Relaxed structures: HfCoSi2

Films of HfCoSi2 with (001) faces were cut to different thicknesses. Each has the bulk's composition, and bare surfaces. Indices refer to the conventional cell of the ordered crystal (Cmcm). The in-plane lattice was held at the bulk's, and all atoms relaxed.

HfCoSi2 (Cmcm), relaxed in PBEsol:
{"group": "Cmcm", "cell": {"a": 3.723, "b": 15.592, "c": 3.887}, "sites": [["Co", "4c", 0, 0.3245, 0.75], ["Hf", "4c", 0, 0.1036, 0.75], ["Si", "4c", 0, 0.252, 0.25], ["Si", "4c", 0, 0.4605, 0.75]]}

The (001) surface of HfCoSi2 (Cmcm), 3.9 Å film, relaxed in r2SCAN:
8
Lattice="8.028 -0.0054 0 -0.8706 3.6414 0 0 0 14.9406" pbc="T T F"
Si 7.215 1.725 6.327
Co 4.893 1.17 6.354
Si 3.198 2.689 6.513
Hf 1.576 0.377 6.942
Hf 5.581 3.259 7.998
Si 3.959 0.947 8.428
Si -0.057 1.911 8.614
Co 2.264 2.466 8.586

The (001) surface of HfCoSi2 (Cmcm), 3.9 Å film, relaxed in PBEsol:
8
Lattice="8.0153 0.0025 0 -0.8657 3.6208 0 0 0 14.9406" pbc="T T F"
Si 7.207 1.723 6.326
Co 4.895 1.17 6.362
Si 3.187 2.676 6.5
Hf 1.578 0.377 6.952
Hf 5.571 3.246 7.988
Si 3.963 0.948 8.441
Si -0.058 1.9 8.614
Co 2.254 2.453 8.578

The (001) surface of HfCoSi2 (Cmcm), 5.8 Å film, relaxed in r2SCAN:
12
Lattice="8.028 -0.0054 0 -0.8706 3.6414 0 0 0 16.8812" pbc="T T F"
Si 7.083 1.694 6.384
Si 3.278 2.708 6.435
Co 4.881 1.167 6.467
Hf 1.604 0.384 6.767
Si 3.87 0.925 8.441
Si 0.075 1.943 8.441
Co 2.194 2.449 8.441
Hf 5.622 3.269 8.441
Hf 1.604 0.384 10.114
Co 4.881 1.167 10.414
Si 3.278 2.708 10.446
Si 7.083 1.694 10.497

The (001) surface of HfCoSi2 (Cmcm), 5.8 Å film, relaxed in PBEsol:
12
Lattice="8.0153 0.0025 0 -0.8657 3.6208 0 0 0 16.8812" pbc="T T F"
Si 7.074 1.691 6.382
Si 3.264 2.694 6.421
Co 4.882 1.167 6.474
Hf 1.602 0.383 6.769
Si 3.868 0.925 8.441
Si 0.076 1.932 8.441
Co 2.198 2.439 8.441
Hf 5.613 3.256 8.441
Hf 1.602 0.383 10.113
Co 4.882 1.167 10.407
Si 7.074 1.691 10.499
Si 3.264 2.694 10.46

The (001) surface of HfCoSi2 (Cmcm), 7.8 Å film, relaxed in r2SCAN:
16
Lattice="8.028 -0.0054 0 -0.8706 3.6414 0 0 0 18.8217" pbc="T T F"
Co 4.899 1.171 6.398
Si 7.113 1.701 6.408
Si 3.279 2.709 6.451
Hf 1.641 0.392 6.801
Hf 5.609 3.266 8.33
Si 3.874 0.926 8.382
Si 0.156 1.962 8.459
Co 2.236 2.459 8.496
Co 4.922 1.177 10.326
Si 7.002 1.674 10.363
Si 3.283 2.71 10.44
Hf 1.548 0.37 10.492
Hf 5.516 3.244 12.02
Si 3.879 0.927 12.371
Si 0.044 1.935 12.414
Co 2.259 2.465 12.424

The (001) surface of HfCoSi2 (Cmcm), 7.8 Å film, relaxed in PBEsol:
16
Lattice="8.0153 0.0025 0 -0.8657 3.6208 0 0 0 18.8217" pbc="T T F"
Co 4.898 1.171 6.408
Si 7.102 1.698 6.405
Si 3.267 2.695 6.442
Hf 1.635 0.391 6.807
Hf 5.607 3.255 8.334
Si 3.871 0.926 8.387
Si 0.152 1.95 8.457
Co 2.231 2.447 8.493
Co 4.918 1.176 10.329
Si 6.998 1.673 10.364
Si 3.278 2.698 10.435
Hf 1.542 0.369 10.488
Hf 5.514 3.232 12.014
Si 3.883 0.928 12.38
Si 0.048 1.925 12.417
Co 2.252 2.452 12.414
